Relaxed structures: NiSnAs2

A uniaxial stress strained NiSnAs2 along [11-20]. Positive strain is tensile. Indices refer to the conventional cell of the ordered crystal (R3m). The atoms and the rest of the lattice relaxed, so that the only stress is the imposed one.

NiSnAs2 (R3m), -2% uniaxial strain along [11-20], relaxed in PBE (VASP):
{"group": "Cm", "cell": {"a": 6.975, "b": 3.909, "c": 7.269, "beta": 109.21}, "sites": [["As", "2a", 0.1096, 0.5, 0.8256], ["As", "2a", 0.1396, 0, 0.4148], ["Ni", "2a", 0.4943, 0, 0.4879], ["Sn", "2a", 0.0065, 0, 0.0218]]}

NiSnAs2 (R3m), -1% uniaxial strain along [11-20], relaxed in PBE (VASP):
{"group": "Cm", "cell": {"a": 6.942, "b": 3.948, "c": 7.235, "beta": 108.94}, "sites": [["As", "2a", 0.1091, 0.5, 0.8256], ["As", "2a", 0.1392, 0, 0.4157], ["Ni", "2a", 0.4947, 0, 0.487], ["Sn", "2a", 0.007, 0, 0.0217]]}

NiSnAs2 (R3m), +1% uniaxial strain along [11-20], relaxed in PBE (VASP):
{"group": "Cm", "cell": {"a": 6.873, "b": 4.028, "c": 7.17, "beta": 108.36}, "sites": [["As", "2a", 0.3617, 0.5, 0.5825], ["As", "2a", 0.3919, 0, 0.1744], ["Ni", "2a", 0.0041, 0.5, 0.5146], ["Sn", "2a", 0.4923, 0.5, 0.9784]]}

NiSnAs2 (R3m), +2% uniaxial strain along [11-20], relaxed in PBE (VASP):
{"group": "Cm", "cell": {"a": 6.838, "b": 4.068, "c": 7.14, "beta": 108.07}, "sites": [["As", "2a", 0.3624, 0.5, 0.5817], ["As", "2a", 0.3924, 0, 0.1744], ["Ni", "2a", 0.0035, 0.5, 0.5154], ["Sn", "2a", 0.4918, 0.5, 0.9785]]}

NiSnAs2 (R3m), +2% uniaxial strain along [11-20], other dimensions held, relaxed in PBE (VASP):
{"group": "Cm", "cell": {"a": 6.908, "b": 4.068, "c": 7.201, "beta": 108.65}, "sites": [["As", "2a", 0.3626, 0.5, 0.5823], ["As", "2a", 0.3919, 0, 0.174], ["Ni", "2a", 0.0042, 0.5, 0.5145], ["Sn", "2a", 0.4913, 0.5, 0.9792]]}
